Relaxed structures from a DFT study of Fe on B's site in BP (F-43m)

They can include metastable forms and reference structures, such as a clean host or a free molecule. Learned potentials proposed many of the starting structures, and made any amorphous part.

A periodic cell (B26FeP27, charge -1), relaxed in r2SCAN:
54
Lattice="-6.8043 0 6.8043 0 6.8043 6.8043 -6.8043 6.8043 0" pbc="T T T"
B -2.333 2.338 0.026
B -4.471 4.47 0.027
B -4.546 2.256 2.304
B -2.255 4.549 2.304
B -9.057 6.798 2.259
P -3.401 3.402 3.417
P -5.673 5.675 3.39
P -7.934 7.936 3.39
B -6.831 2.306 4.544
B -9.07 4.54 4.543
B -4.544 4.546 4.549
B -6.803 6.805 4.541
B -2.296 6.83 4.547
B -9.062 9.063 4.549
B -4.537 9.071 4.542
B -6.775 11.305 4.547
B -11.313 6.78 4.551
P -5.677 3.409 5.673
P -7.936 5.673 5.671
P -3.404 5.679 5.673
P -10.201 7.932 5.674
P -5.671 7.937 5.671
P -7.93 10.201 5.673
B -4.542 2.264 6.801
B -6.807 4.541 6.822
B -2.26 4.542 6.8
B -9.069 6.801 6.823
B -4.538 6.809 6.823
B -6.8 9.068 6.822
P -7.943 3.409 7.949
P -10.2 5.665 7.95
P -12.502 7.912 7.91
P -3.405 7.946 7.949
P -10.206 10.208 7.926
P -5.664 10.2 7.95
P -7.908 12.5 7.912
P -5.671 5.674 7.952
P -7.935 7.936 7.952
B -11.354 6.812 9.062
B -6.803 6.805 9.107
B -13.599 9.061 9.062
B -9.076 9.079 9.079
B -11.335 11.336 9.08
B -6.811 11.355 9.063
P -10.221 7.937 10.19
P -12.475 10.187 10.188
P -7.936 10.229 10.186
P -10.191 12.477 10.192
P -7.924 5.68 10.252
P -5.682 7.929 10.252
P -8.106 8.122 12.457
P -10.207 10.208 12.473
P -12.316 12.303 12.472
Fe -6.811 6.811 13.335

A periodic cell (B26FeP27, charge -1, atomic moments summing to 1.5 μB), relaxed in r2SCAN:
54
Lattice="-6.8043 0 6.8043 0 6.8043 6.8043 -6.8043 6.8043 0" pbc="T T T"
B -4.537 2.267 2.27
B -6.803 4.531 2.295
B -9.075 6.806 2.293
B -4.532 6.805 2.293
B -6.804 9.08 2.295
P -3.401 3.403 3.404
P -5.67 5.671 3.411
P -7.937 7.939 3.411
B -9.074 4.535 4.541
B -4.534 9.075 4.541
B -4.535 4.538 4.555
B -6.804 6.806 4.552
B -9.072 9.073 4.555
P -5.678 3.395 5.669
P -7.942 5.668 5.672
P -3.391 5.679 5.67
P -10.216 7.931 5.67
P -5.666 7.943 5.672
P -7.929 10.216 5.669
B -6.805 4.534 6.814
B -9.077 6.803 6.814
B -4.53 6.807 6.814
B -11.353 9.062 6.811
B -6.802 9.077 6.814
B -9.058 11.353 6.811
P -7.939 3.393 7.934
P -10.219 5.67 7.933
P -5.669 5.672 7.937
P -7.938 7.939 7.937
P -3.388 7.941 7.933
P -10.206 10.208 7.931
P -5.669 10.218 7.934
P -12.464 7.957 8.021
P -7.948 12.458 8.021
B -9.071 4.54 9.074
B -6.804 6.806 9.081
B -9.072 9.074 9.076
B -11.339 11.341 9.076
P -7.938 5.671 10.208
P -10.207 7.936 10.199
P -5.67 7.94 10.208
P -12.478 10.205 10.199
P -7.934 10.21 10.198
P -10.204 12.479 10.2
B -9.091 6.817 11.321
B -6.817 9.097 11.319
B -13.595 11.318 11.319
B -11.32 13.598 11.32
P -8.031 8.042 12.389
P -12.381 12.373 12.389
P -10.206 10.207 12.479
Fe -6.803 6.805 13.538
B -9.091 9.096 13.597
B -11.321 11.319 13.597

A periodic cell (B26FeP27, charge +1), relaxed in r2SCAN:
54
Lattice="-6.8043 0 6.8043 0 6.8043 6.8043 -6.8043 6.8043 0" pbc="T T T"
Fe -6.803 6.805 0.07
B -2.29 0.024 2.288
B -4.535 2.271 2.266
B -0.016 2.293 2.288
B -6.787 4.514 2.288
B -4.513 6.783 2.288
P -3.401 3.403 3.395
P -5.674 5.674 3.402
P -7.933 7.937 3.402
B -4.53 0.021 4.528
B -6.79 2.275 4.528
B -2.265 2.268 4.535
B -9.072 4.536 4.543
B -4.538 4.538 4.535
B -0.012 4.531 4.528
B -6.804 6.805 4.539
B -2.272 6.786 4.529
B -4.536 9.074 4.543
P -5.675 3.412 5.663
P -7.937 5.672 5.666
P -3.412 5.675 5.663
P -10.195 7.936 5.663
P -5.67 7.938 5.666
P -7.932 10.199 5.663
B -4.515 2.289 6.774
B -6.804 4.539 6.806
B -2.287 4.518 6.775
B -9.071 6.803 6.807
B -4.537 6.807 6.807
B -6.803 9.071 6.806
P -7.94 3.407 7.926
P -10.202 5.666 7.926
P -5.672 5.675 7.931
P -7.936 7.936 7.931
P -3.406 7.944 7.926
P -5.668 10.204 7.926
P -12.377 8.037 8.028
P -10.206 10.208 7.951
P -8.035 12.379 8.028
B -9.072 4.536 9.07
B -4.542 4.543 9.076
B -6.804 6.806 9.073
B -9.066 9.067 9.076
P -7.936 5.67 10.194
P -10.198 7.946 10.212
P -5.67 7.941 10.194
P -12.469 10.214 10.211
P -7.943 10.2 10.211
P -10.213 12.469 10.212
P -7.996 7.999 12.414
P -12.415 12.417 12.413
P -10.206 10.207 12.471
B -9.086 9.088 13.605
B -11.325 11.326 13.605

A periodic cell (B26FeP27, charge +1, atomic moments summing to 1.8 μB), relaxed in r2SCAN:
54
Lattice="-6.8043 0 6.8043 0 6.8043 6.8043 -6.8043 6.8043 0" pbc="T T T"
B -2.312 2.309 0.012
B -4.491 4.497 0.013
B -2.296 0.017 2.28
B -4.543 2.266 2.283
B -0.019 2.281 2.27
B -6.784 4.526 2.27
B -2.26 4.541 2.284
P -3.402 3.403 3.401
P -5.671 5.68 3.398
P -7.936 7.931 3.398
B -6.796 2.292 4.528
B -9.07 4.536 4.54
B -4.539 4.543 4.532
B -11.325 6.805 4.533
B -6.804 6.805 4.537
B -2.282 6.805 4.533
B -9.069 9.068 4.532
B -4.537 9.074 4.54
B -6.811 11.319 4.529
P -5.673 3.419 5.665
P -7.937 5.671 5.666
P -3.416 5.682 5.663
P -10.192 7.929 5.663
P -5.67 7.939 5.666
P -7.934 10.192 5.665
B -4.516 2.285 6.767
B -6.806 4.542 6.81
B -2.287 4.522 6.768
B -9.065 6.803 6.81
B -4.543 6.808 6.81
B -6.801 9.068 6.81
P -7.946 3.414 7.93
P -10.189 5.663 7.934
P -5.673 5.674 7.938
P -7.934 7.937 7.938
P -3.418 7.948 7.934
P -5.661 10.197 7.93
P -12.364 8.034 8.031
P -10.206 10.208 7.95
P -8.047 12.382 8.031
B -4.542 4.539 9.077
B -11.311 6.79 9.084
B -6.804 6.805 9.082
B -9.065 9.072 9.077
P -7.933 5.678 10.215
P -10.202 7.946 10.209
P -5.674 7.933 10.215
P -12.476 10.201 10.202
P -7.936 10.214 10.202
P -10.21 12.469 10.209
P -8.063 8.08 12.412
P -12.349 12.335 12.412
P -10.206 10.207 12.472
Fe -6.803 6.806 13.592

A periodic cell (B26FeP27, charge -3), relaxed in r2SCAN:
54
Lattice="-6.8043 0 6.8043 0 6.8043 6.8043 -6.8043 6.8043 0" pbc="T T T"
B -2.296 2.302 0.006
B -4.491 4.488 0.004
B -6.805 4.55 2.272
B -9.039 6.787 2.27
B -4.554 6.809 2.27
B -6.787 9.046 2.272
P -3.393 3.396 3.399
P -5.664 5.666 3.396
P -7.928 7.93 3.396
B -9.066 4.529 4.539
B -4.531 4.532 4.554
B -6.796 6.798 4.551
B -9.062 9.063 4.555
P -5.67 3.386 5.665
P -7.939 5.658 5.666
P -3.381 5.673 5.666
P -10.211 7.923 5.667
P -5.653 7.938 5.666
P -7.923 10.211 5.665
B -6.801 4.526 6.817
B -9.07 6.793 6.818
B -4.522 6.803 6.818
B -11.358 9.043 6.819
B -6.791 9.07 6.817
B -9.038 11.358 6.819
P -7.937 3.381 7.941
P -10.216 5.659 7.937
P -5.66 5.665 7.939
P -12.53 7.878 7.94
P -7.932 7.931 7.939
P -3.377 7.937 7.938
P -10.198 10.201 7.919
P -5.656 10.214 7.94
P -7.867 12.522 7.94
B -9.049 4.549 9.079
B -6.796 6.798 9.092
B -4.543 9.048 9.08
B -9.069 9.072 9.079
B -11.328 11.329 9.08
P -7.932 5.664 10.225
P -10.209 7.926 10.184
P -5.661 7.932 10.225
P -12.47 10.189 10.186
P -7.927 10.211 10.186
P -10.188 12.475 10.184
B -9.09 6.826 11.325
B -11.33 9.066 11.343
B -6.825 9.096 11.323
B -13.571 11.304 11.324
B -11.307 13.575 11.326
P -8.073 8.087 12.398
P -12.323 12.311 12.398
P -10.198 10.199 12.475
Fe -6.796 6.798 13.343

A periodic cell (B26FeP27, charge -2, atomic moments summing to 0.7 μB), relaxed in r2SCAN:
54
Lattice="-6.8043 0 6.8043 0 6.8043 6.8043 -6.8043 6.8043 0" pbc="T T T"
B -2.306 2.305 0.006
B -6.822 4.549 2.28
B -2.262 4.545 2.288
B -9.058 6.788 2.279
B -4.555 6.819 2.28
B -6.79 9.057 2.28
P -3.405 3.401 3.416
P -5.675 5.671 3.403
P -7.938 7.935 3.403
B -6.834 2.302 4.532
B -2.302 6.83 4.533
B -6.78 11.304 4.533
B -9.078 4.533 4.552
B -4.544 4.54 4.56
B -6.807 6.803 4.555
B -9.071 9.064 4.56
B -4.536 9.073 4.551
P -5.678 3.393 5.678
P -7.942 5.668 5.681
P -3.395 5.674 5.678
P -10.219 7.931 5.679
P -5.671 7.938 5.681
P -7.936 10.212 5.677
B -6.809 4.53 6.825
B -9.08 6.8 6.825
B -4.533 6.805 6.825
B -11.36 9.056 6.826
B -6.805 9.075 6.824
B -4.504 11.3 6.81
B -9.057 11.354 6.825
P -7.944 3.389 7.949
P -10.223 5.666 7.949
P -3.391 7.94 7.949
P -10.208 10.205 7.932
P -5.67 10.216 7.95
P -5.672 5.669 7.952
P -12.52 7.9 7.952
P -7.942 7.937 7.952
P -7.898 12.509 7.952
B -6.807 6.802 9.103
B -9.079 9.076 9.088
B -4.547 9.061 9.093
B -11.338 11.334 9.088
P -7.938 5.671 10.241
P -10.223 7.93 10.199
P -5.676 7.933 10.24
P -12.483 10.189 10.199
P -7.934 10.222 10.198
P -10.194 12.48 10.198
B -11.311 13.58 11.337
P -8.076 8.083 12.417
P -12.343 12.328 12.417
P -10.209 10.205 12.496
Fe -6.807 6.803 13.39

A periodic cell (B26FeP27, charge -2, atomic moments summing to 2.3 μB), relaxed in r2SCAN:
54
Lattice="-6.8043 0 6.8043 0 6.8043 6.8043 -6.8043 6.8043 0" pbc="T T T"
P -3.402 3.403 3.396
P -5.672 5.674 3.386
P -7.935 7.937 3.386
B -9.075 4.534 4.541
B -4.54 4.542 4.542
B -6.804 6.805 4.537
B -9.067 9.069 4.542
P -5.671 3.394 5.666
P -7.938 5.67 5.667
P -3.391 5.672 5.667
P -10.216 7.939 5.667
P -5.669 7.94 5.668
P -7.937 10.216 5.666
B -6.803 4.533 6.81
B -9.077 6.806 6.81
B -4.531 6.804 6.81
B -11.321 9.095 6.826
B -6.804 9.078 6.81
B -9.09 11.32 6.826
P -7.935 3.389 7.933
P -10.221 5.674 7.932
P -5.668 5.669 7.938
P -7.939 7.941 7.938
P -3.386 7.937 7.932
P -10.206 10.207 7.923
P -5.672 10.222 7.933
P -12.411 8.008 8.009
P -8 12.407 8.009
B -9.066 4.543 9.07
B -11.328 6.823 9.094
B -6.803 6.805 9.082
B -13.59 9.087 9.094
B -9.073 9.075 9.083
B -4.541 9.067 9.07
B -11.338 11.34 9.083
B -6.821 11.328 9.094
B -9.084 13.592 9.094
P -7.937 5.672 10.215
P -10.205 7.927 10.205
P -5.67 7.939 10.215
P -12.487 10.209 10.205
P -7.925 10.207 10.205
P -10.207 12.489 10.205
B -9.09 6.83 11.328
B -11.337 9.077 11.346
B -6.827 9.094 11.33
B -13.585 11.322 11.33
B -11.322 13.586 11.328
P -8.011 8.018 12.4
P -12.4 12.397 12.4
P -10.206 10.208 12.485
Fe -6.804 6.805 13.604
B -9.084 9.088 13.588
B -11.327 11.327 13.588

A periodic cell (B26FeP27, atomic moments summing to 2.5 μB), relaxed in r2SCAN:
54
Lattice="-6.8043 0 6.8043 0 6.8043 6.8043 -6.8043 6.8043 0" pbc="T T T"
B -2.29 0.011 2.3
B -4.537 2.27 2.269
B -0.013 2.28 2.292
B -6.79 4.527 2.292
B -2.266 4.537 2.269
B -4.513 6.795 2.3
P -3.402 3.403 3.401
P -5.664 5.67 3.415
P -7.943 7.941 3.414
B -6.805 2.293 4.511
B -9.073 4.536 4.539
B -6.804 6.805 4.545
B -4.535 9.075 4.539
B -4.532 4.535 4.551
B -9.075 9.076 4.551
P -5.677 3.401 5.668
P -7.939 5.669 5.667
P -3.401 5.682 5.668
P -10.206 7.929 5.668
P -5.669 7.941 5.668
P -7.93 10.21 5.669
B -4.536 2.265 6.793
B -6.806 4.536 6.811
B -2.267 4.541 6.793
B -9.07 6.803 6.811
B -4.538 6.808 6.811
B -6.801 9.074 6.811
P -7.941 3.398 7.93
P -10.207 5.668 7.932
P -5.671 5.671 7.937
P -7.937 7.94 7.937
P -3.4 7.943 7.932
P -10.206 10.207 7.944
P -5.666 10.213 7.93
P -12.4 8 8.064
P -8.012 12.415 8.063
B -4.54 4.538 9.078
B -6.804 6.805 9.077
B -9.068 9.073 9.078
P -7.939 5.671 10.202
P -10.204 7.937 10.205
P -5.669 7.939 10.202
P -12.481 10.204 10.201
P -7.93 10.212 10.201
P -10.208 12.478 10.205
B -6.802 4.513 11.315
B -9.096 6.81 11.315
B -11.316 13.605 11.315
P -8.052 8.061 12.367
P -12.359 12.354 12.367
P -10.206 10.207 12.477
Fe -6.804 6.806 13.576
B -9.099 9.099 13.599
B -11.312 11.316 13.599

A periodic cell (B63FeP64, charge -1), relaxed in r2SCAN:
128
Lattice="-9.0723 0 9.0723 0 9.0723 9.0723 -9.0723 9.0723 0" pbc="T T T"
B -2.257 4.51 2.254
B -9.074 6.817 2.26
B -9.054 11.34 2.298
B -6.713 9.066 2.355
P -3.4 3.389 3.394
P -5.669 5.664 3.398
P -7.926 7.934 3.406
P -10.202 10.2 3.401
B -4.537 4.524 4.531
B -6.807 6.792 4.54
B -9.067 9.067 4.536
B -4.536 9.069 4.533
B -11.336 11.333 4.535
P -5.673 3.389 5.669
P -7.94 5.655 5.672
P -3.404 5.663 5.665
P -10.204 7.934 5.668
P -5.672 7.932 5.667
P -12.472 10.201 5.669
P -7.936 10.204 5.668
P -10.204 12.473 5.668
B -2.361 9.062 6.707
B -6.814 4.511 6.81
B -9.073 6.795 6.802
B -4.546 6.793 6.802
B -11.338 9.067 6.804
B -6.805 9.068 6.802
B -13.604 11.334 6.805
B -9.069 11.34 6.803
B -11.337 13.609 6.803
P -7.95 3.364 7.946
P -10.207 5.658 7.934
P -5.675 5.655 7.936
P -12.475 7.933 7.938
P -7.938 7.931 7.934
P -3.411 7.932 7.923
P -14.739 10.201 7.938
P -10.205 10.206 7.936
P -5.671 10.206 7.931
P -12.472 12.476 7.937
P -7.94 12.48 7.937
P -10.207 14.753 7.934
B -2.301 11.341 9.044
Fe -9.077 0.254 9.072
B -9.072 4.517 9.067
B -15.882 6.819 9.065
B -11.339 6.795 9.068
B -6.807 6.795 9.069
B -2.264 6.817 9.072
B -13.606 9.067 9.074
B -9.072 9.067 9.069
B -4.54 9.067 9.063
B -15.841 11.34 9.088
B -11.339 11.341 9.071
B -6.805 11.341 9.066
B -13.597 13.616 9.075
B -9.072 13.617 9.069
P -10.194 3.364 10.188
P -12.469 5.654 10.201
P -7.939 5.657 10.201
P -14.734 7.933 10.214
P -10.206 7.931 10.202
P -5.671 7.933 10.199
P -12.472 10.205 10.204
P -7.939 10.206 10.201
P -3.404 10.201 10.194
P -14.724 12.486 10.204
P -10.204 12.48 10.2
P -5.671 12.475 10.2
P -12.468 14.754 10.195
P -7.936 14.752 10.203
P -10.195 17.026 10.191
P -16.837 10.226 10.375
B -13.599 6.793 11.334
B -9.072 6.795 11.334
B -4.534 6.806 11.336
B -11.339 9.068 11.336
B -6.806 9.068 11.334
B -2.271 9.072 11.337
B -13.601 11.342 11.342
B -9.074 11.34 11.334
B -4.539 11.331 11.331
B -15.872 13.607 11.341
B -11.335 13.621 11.331
B -6.808 13.607 11.333
P -10.204 5.655 12.465
P -12.473 7.932 12.47
P -7.94 7.933 12.47
P -14.702 10.201 12.511
P -10.209 10.206 12.469
P -5.671 10.201 12.47
P -17.009 12.485 12.487
P -12.47 12.485 12.462
P -7.94 12.474 12.469
P -14.741 14.745 12.472
P -10.198 14.755 12.463
P -12.474 17.014 12.47
B -11.338 6.792 13.596
B -6.804 6.805 13.608
B -9.078 9.067 13.6
B -4.535 9.069 13.605
B -15.87 11.342 13.611
B -11.349 11.344 13.595
B -6.81 11.332 13.603
B -18.138 13.613 13.614
B -13.609 13.61 13.605
B -9.079 13.616 13.593
B -11.339 15.878 13.602
P -10.216 7.933 14.73
P -12.514 10.202 14.698
P -7.944 10.198 14.737
P -14.751 12.484 14.744
P -10.209 12.486 14.719
P -12.477 14.748 14.737
P -17.021 14.754 14.744
P -14.743 17.015 14.738
B -9.093 11.342 15.837
B -9.07 6.817 15.878
B -6.803 9.07 15.872
B -13.616 11.344 15.863
B -15.882 13.622 15.877
B -11.346 13.608 15.865
B -13.613 15.878 15.874
P -10.379 10.224 16.829
P -12.492 12.486 17.003
P -14.75 14.754 17.017
P -17.026 17.03 17.021
B -13.619 13.614 18.132

A periodic cell (B63FeP64, charge +1), relaxed in r2SCAN:
128
Lattice="-9.0723 0 9.0723 0 9.0723 9.0723 -9.0723 9.0723 0" pbc="T T T"
B -2.291 2.292 0.013
B -4.536 4.536 0.009
B -6.782 6.782 0.012
B -2.287 0.012 2.287
B -4.539 2.268 2.27
B -0.013 2.291 2.29
B -2.269 4.54 2.27
B -9.06 6.783 2.289
B -4.534 6.803 2.27
B -6.779 9.06 2.293
P -3.4 3.399 3.401
P -5.672 5.67 3.401
P -7.94 7.939 3.413
P -10.207 10.205 3.41
B -4.535 0.004 4.536
B -6.801 2.27 4.534
B -9.066 4.537 4.537
B -4.535 4.536 4.533
B -0.006 4.535 4.536
B -11.342 6.803 4.538
B -6.804 6.803 4.539
B -2.27 6.801 4.534
B -9.074 9.073 4.542
B -4.537 9.064 4.537
B -11.341 11.341 4.54
B -6.804 11.342 4.54
P -5.668 3.403 5.67
P -7.938 5.671 5.672
P -3.403 5.668 5.671
P -10.208 7.936 5.672
P -5.672 7.936 5.674
P -12.475 10.205 5.671
P -7.938 10.207 5.673
P -10.206 12.474 5.671
B -6.784 0.013 6.784
B -9.059 2.292 6.78
B -4.533 2.27 6.803
B -11.339 4.538 6.806
B -6.801 4.539 6.803
B -2.27 4.533 6.803
B -13.607 6.805 6.805
B -9.072 6.805 6.805
B -4.539 6.801 6.804
B -0.014 6.782 6.782
B -11.34 9.074 6.804
B -6.806 9.071 6.805
B -2.294 9.058 6.778
B -9.075 11.339 6.804
B -4.538 11.34 6.806
B -6.805 13.607 6.806
P -7.938 3.412 7.939
P -10.207 5.673 7.938
P -5.671 5.67 7.941
P -12.471 7.937 7.937
P -7.939 7.938 7.941
P -3.413 7.938 7.94
P -14.734 10.206 7.938
P -10.207 10.206 7.94
P -5.674 10.206 7.938
P -12.476 12.475 7.94
P -7.937 12.47 7.937
P -10.206 14.732 7.939
Fe -9.072 0.009 9.063
B -6.783 2.291 9.059
B -9.072 4.541 9.072
B -4.536 4.537 9.069
B -11.339 6.806 9.074
B -6.804 6.804 9.072
B -2.289 6.784 9.059
B -13.603 9.073 9.071
B -9.073 9.073 9.073
B -4.542 9.073 9.074
B -11.341 11.341 9.072
B -6.805 11.34 9.075
B -9.072 13.602 9.072
P -10.206 3.411 10.206
P -12.472 5.672 10.207
P -7.937 5.672 10.207
P -14.732 7.939 10.205
P -10.206 7.939 10.207
P -5.672 7.936 10.208
P -12.473 10.208 10.207
P -7.939 10.205 10.208
P -3.41 10.205 10.207
P -14.731 12.486 10.211
P -10.208 12.472 10.208
P -5.671 12.473 10.207
P -12.486 14.731 10.21
P -7.94 14.732 10.205
P -16.927 10.287 10.29
P -10.283 16.931 10.284
B -6.804 4.538 11.341
B -9.072 6.805 11.34
B -4.537 6.804 11.341
B -11.341 9.073 11.34
B -6.803 9.073 11.341
B -13.606 11.342 11.341
B -9.072 11.341 11.34
B -11.341 13.608 11.341
B -6.804 13.605 11.342
P -10.204 5.671 12.474
P -12.472 7.938 12.473
P -7.937 7.937 12.471
P -14.729 10.212 12.489
P -10.206 10.207 12.472
P -5.67 10.204 12.476
P -17.005 12.486 12.487
P -12.474 12.475 12.476
P -7.939 12.473 12.476
P -14.744 14.743 12.476
P -10.21 14.73 12.488
P -12.485 17.007 12.486
B -6.805 6.806 13.608
B -9.071 9.073 13.603
B -11.34 11.34 13.607
B -13.609 13.61 13.608
P -10.205 7.938 14.731
P -12.488 10.212 14.729
P -7.938 10.205 14.733
P -14.741 12.476 14.745
P -10.211 12.487 14.73
P -17.006 14.73 14.729
P -12.475 14.741 14.745
P -14.73 17.007 14.731
P -10.292 10.289 16.925
P -16.93 16.928 16.93
P -12.488 12.488 17.006
P -14.728 14.729 17.007

A periodic cell (B63FeP64, atomic moments summing to 0.8 μB), relaxed in r2SCAN:
128
Lattice="-9.0723 0 9.0723 0 9.0723 9.0723 -9.0723 9.0723 0" pbc="T T T"
B -6.789 6.793 0.004
B -2.276 0.003 2.277
B -2.264 4.525 2.261
B -9.067 6.791 2.284
B -6.752 9.067 2.319
B -9.07 11.351 2.293
P -3.401 3.396 3.399
P -5.668 5.667 3.401
P -7.932 7.935 3.41
P -10.205 10.204 3.405
B -4.535 4.532 4.535
B 0 4.539 4.54
B -11.341 6.807 4.534
B -6.804 6.798 4.54
B -9.071 9.07 4.536
B -4.539 9.07 4.531
B -11.34 11.337 4.537
B -6.803 11.341 4.539
P -5.67 3.396 5.67
P -7.94 5.664 5.671
P -3.401 5.667 5.669
P -10.206 7.938 5.67
P -5.67 7.935 5.67
P -12.476 10.203 5.668
P -7.94 10.205 5.671
P -10.207 12.473 5.669
B -6.795 0.004 6.791
B -6.808 4.526 6.806
B -9.073 6.801 6.803
B -4.538 6.8 6.803
B -0.006 6.797 6.79
B -11.341 9.07 6.803
B -6.805 9.071 6.803
B -13.606 11.336 6.804
B -9.071 11.342 6.804
B -4.543 11.342 6.798
B -11.338 13.608 6.805
P -7.945 3.389 7.94
P -10.206 5.665 7.937
P -5.672 5.664 7.936
P -12.475 7.935 7.937
P -7.939 7.936 7.936
P -3.406 7.939 7.931
P -14.739 10.203 7.938
P -10.206 10.205 7.935
P -5.671 10.205 7.936
P -12.474 12.473 7.936
P -7.937 12.477 7.937
P -10.204 14.743 7.938
Fe -9.088 0.1 9.05
B -9.071 4.529 9.07
B -4.531 4.538 9.069
B -11.34 6.8 9.069
B -6.805 6.801 9.069
B -2.274 6.799 9.065
B -13.606 9.07 9.072
B -9.073 9.071 9.07
B -4.537 9.07 9.068
B -15.854 11.348 9.072
B -11.339 11.34 9.07
B -6.804 11.341 9.07
B -2.302 11.361 9.064
B -9.072 13.61 9.071
B -4.543 13.613 9.068
P -10.2 3.389 10.196
P -12.472 5.663 10.203
P -7.938 5.666 10.203
P -14.734 7.936 10.21
P -10.206 7.935 10.203
P -5.671 7.936 10.202
P -12.473 10.206 10.203
P -7.937 10.205 10.203
P -3.404 10.203 10.201
P -14.73 12.485 10.204
P -10.205 12.474 10.203
P -5.669 12.474 10.204
P -12.478 14.742 10.201
P -7.937 14.74 10.205
P -16.895 10.248 10.326
P -10.237 16.96 10.255
B -6.803 4.535 11.338
B -13.602 6.799 11.338
B -9.072 6.8 11.337
B -4.535 6.806 11.337
B -11.339 9.071 11.336
B -6.804 9.069 11.337
B -13.605 11.341 11.339
B -9.072 11.34 11.336
B -4.537 11.337 11.337
B -11.338 13.613 11.333
B -6.804 13.607 11.338
P -10.205 5.663 12.469
P -12.472 7.936 12.471
P -7.939 7.935 12.471
P -14.719 10.205 12.496
P -10.206 10.205 12.469
P -5.669 10.202 12.471
P -17.009 12.486 12.486
P -12.472 12.478 12.466
P -7.938 12.473 12.47
P -14.742 14.744 12.47
P -10.206 14.739 12.478
P -12.48 17.012 12.477
B -11.34 6.798 13.602
B -6.803 6.805 13.605
B -9.073 9.07 13.602
B -4.537 9.071 13.607
B -11.344 11.342 13.598
B -6.803 11.338 13.602
B -13.609 13.61 13.603
B -9.073 13.613 13.597
P -10.211 7.938 14.731
P -12.502 10.206 14.711
P -7.939 10.205 14.733
P -14.745 12.478 14.741
P -10.209 12.491 14.719
P -17.011 14.742 14.735
P -12.475 14.743 14.738
P -14.738 17.011 14.735
B -11.397 9.07 15.814
B -9.076 11.364 15.834
B -15.878 13.613 15.875
B -11.343 13.611 15.87
B -13.609 15.877 15.873
P -10.34 10.286 16.864
P -12.492 12.49 17.005
P -14.737 14.74 17.009
P -16.964 16.96 16.972

A periodic cell (B26FeP27, atomic moments summing to 0.8 μB), relaxed in r2SCAN:
54
Lattice="-6.8043 0 6.8043 0 6.8043 6.8043 -6.8043 6.8043 0" pbc="T T T"
B -2.31 2.311 0.007
B -4.496 4.496 0.007
B -2.278 0.006 2.274
B -4.541 2.267 2.283
B -2.264 4.54 2.283
B -4.528 6.801 2.275
P -3.402 3.403 3.41
P -5.677 5.677 3.392
P -7.933 7.934 3.392
B -6.815 2.296 4.533
B -9.071 4.54 4.542
B -4.545 4.544 4.538
B -11.32 6.801 4.535
B -6.805 6.805 4.54
B -2.29 6.81 4.535
B -9.064 9.066 4.538
B -4.539 9.071 4.542
B -6.795 11.316 4.533
P -5.675 3.411 5.667
P -7.938 5.673 5.67
P -3.41 5.674 5.667
P -10.199 7.937 5.667
P -5.672 7.938 5.67
P -7.935 10.2 5.667
B -4.528 2.279 6.787
B -6.804 4.542 6.811
B -2.277 4.528 6.787
B -9.07 6.806 6.811
B -4.54 6.805 6.811
B -6.805 9.069 6.811
P -7.94 3.41 7.935
P -10.199 5.668 7.936
P -5.673 5.675 7.942
P -7.936 7.935 7.941
P -3.411 7.943 7.936
P -10.207 10.207 7.938
P -5.67 10.201 7.935
P -12.429 7.987 7.983
P -7.985 12.428 7.983
B -6.805 2.279 9.079
B -4.538 4.538 9.074
B -6.805 6.805 9.089
B -9.072 9.072 9.074
B -6.804 11.332 9.079
P -7.933 5.675 10.221
P -10.209 7.941 10.201
P -5.677 7.936 10.221
P -12.474 10.203 10.198
P -7.941 10.212 10.198
P -10.205 12.474 10.201
P -8.059 8.067 12.428
P -12.355 12.349 12.428
P -10.207 10.208 12.475
Fe -6.805 6.806 13.525

A periodic cell (B26FeP27, charge +1), relaxed in HSE06:
54
Lattice="-6.8043 0 6.8043 0 6.8043 6.8043 -6.8043 6.8043 0" pbc="T T T"
Fe -6.804 6.805 0.089
B -2.292 0.026 2.289
B -4.536 2.271 2.268
B -0.017 2.294 2.289
B -6.786 4.513 2.289
B -2.267 4.536 2.268
B -4.511 6.78 2.289
P -3.401 3.403 3.395
P -5.673 5.672 3.404
P -7.934 7.938 3.404
B -4.528 0.02 4.526
B -6.792 2.278 4.526
B -2.266 2.269 4.535
B -9.071 4.537 4.542
B -4.537 4.537 4.534
B -0.011 4.529 4.525
B -6.803 6.806 4.54
B -2.276 6.787 4.526
B -4.536 9.074 4.542
P -5.676 3.413 5.661
P -7.937 5.672 5.665
P -3.413 5.676 5.661
P -10.194 7.935 5.661
P -5.67 7.939 5.665
P -7.931 10.198 5.661
B -9.088 2.286 6.802
B -4.515 2.29 6.77
B -11.323 4.521 6.803
B -6.804 4.541 6.806
B -2.289 4.516 6.77
B -9.068 6.805 6.806
B -4.539 6.806 6.806
B -6.804 9.07 6.806
P -7.939 3.409 7.926
P -10.197 5.667 7.925
P -5.672 5.674 7.932
P -7.936 7.937 7.932
P -3.41 7.944 7.925
P -5.668 10.201 7.926
P -12.363 8.049 8.039
P -10.206 10.207 7.951
P -8.049 12.366 8.039
B -4.541 4.543 9.076
B -6.804 6.805 9.073
B -9.065 9.068 9.076
P -7.936 5.671 10.194
P -10.199 7.944 10.209
P -5.672 7.94 10.194
P -12.47 10.214 10.209
P -7.941 10.202 10.209
P -10.212 12.471 10.21
P -8.003 8.003 12.405
P -12.409 12.411 12.405
P -10.206 10.208 12.472
